Relaxed structures: La2PAs

In La2PAs, every P atom was replaced by Sb or Bi. Each began in the structure of La2PAs, and the atoms and the lattice relaxed within its symmetry.

La2PAs (R-3m), relaxed in LDA (Quantum ESPRESSO):
{"group": "R-3m", "cell": {"a": 4.244, "c": 20.8}, "sites": [["As", "3a", 0, 0, 0], ["La", "6c", 0, 0, 0.2481], ["P", "3b", 0, 0, 0.5]]}

La2PAs (R-3m), relaxed in rMS-RPBEl (VASP):
{"group": "R-3m", "cell": {"a": 4.334, "c": 21.247}, "sites": [["As", "3a", 0, 0, 0], ["La", "6c", 0, 0, 0.2482], ["P", "3b", 0, 0, 0.5]]}

La2SbAs (R-3m), relaxed in LDA (Quantum ESPRESSO):
{"group": "R-3m", "cell": {"a": 4.395, "c": 21.706}, "sites": [["As", "3a", 0, 0, 0], ["La", "6c", 0, 0, 0.255], ["Sb", "3b", 0, 0, 0.5]]}

La2SbAs (R-3m), relaxed in rMS-RPBEl (VASP):
{"group": "R-3m", "cell": {"a": 4.487, "c": 22.168}, "sites": [["As", "3a", 0, 0, 0], ["La", "6c", 0, 0, 0.2549], ["Sb", "3b", 0, 0, 0.5]]}

La2BiAs (R-3m), relaxed in PBEsol (VASP):
{"group": "R-3m", "cell": {"a": 4.452, "c": 22.127}, "sites": [["As", "3a", 0, 0, 0], ["Bi", "3b", 0, 0, 0.5], ["La", "6c", 0, 0, 0.2567]]}

La2BiAs (R-3m), relaxed in rMS-RPBEl (VASP):
{"group": "R-3m", "cell": {"a": 4.51, "c": 22.411}, "sites": [["As", "3a", 0, 0, 0], ["Bi", "3b", 0, 0, 0.5], ["La", "6c", 0, 0, 0.2564]]}
